Computed properties of In2CO (P3m1)

In2CO was built from Ga2CO (P3m1; itself made from InN by substitution) by replacing Ga by In.

Our DFT code relaxed the cell in r2SCAN, with our DFT code's soft PAW datasets, plane waves to 500 eV, Gaussian smearing of 0.1 eV. A copy was also relaxed with the machine-learned potential SevenNet-l3i5 and LDA (VASP).

Computing times, on virtual CPUs of a shared Intel Xeon (Granite Rapids) server
Method | k-points | One run
r2SCAN (our DFT code) | 14×14×8 | 2.9 min on 1 CPU
r2SCAN (VASP) | 14×14×8 | not given
LDA (VASP) | 14×14×8 | not given
SCAN (VASP) | 14×14×8 | not given
HSE06 (our DFT code) | 8×8×4 | 3.7 min on 1 CPU
SevenNet-l3i5 | n/a | under 1 s on 1 CPU
One run is the wall time to compute the 4-atom cell from scratch, at fixed geometry with those k-points, plus any analysis of its bands, orbitals and charges, which differs between methods.

The density of states is a broadened average over interpolated bands, and can be 20% or more from the value at the Fermi level itself. The formation energy's elemental references include diamond-cubic C. The Fermi velocity is from interpolated bands, which at times puts it 10 to 20% too low.

The crystal is trigonal (P3m1). Its primitive cell in extended XYZ format, in Å:
4
Lattice="3.6773 0 0 -1.8387 3.1846 0 0 0 5.629" pbc="T T T"
C 0 0 5.03
O 1.839 1.062 2.147
In 0 0 2.855
In 1.839 1.062 5.503

Formation energy (eV/atom): r2SCAN gives −0.227, SevenNet-l3i5 gives −0.186
Volume per atom (Å³): r2SCAN gives 16.48, SevenNet-l3i5 gives 16.82, LDA gives 15.92
Bulk modulus (GPa): SevenNet-l3i5 gives 94
Density of states at E_F (states/eV per atom): r2SCAN gives 0.18, LDA gives 0.19
Mean Fermi velocity (10⁵ m/s): r2SCAN gives 4.3, LDA gives 4.7

It has no band gap in r2SCAN.

At 0 K, SevenNet-l3i5 finds no imaginary vibration in a supercell of 32 atoms.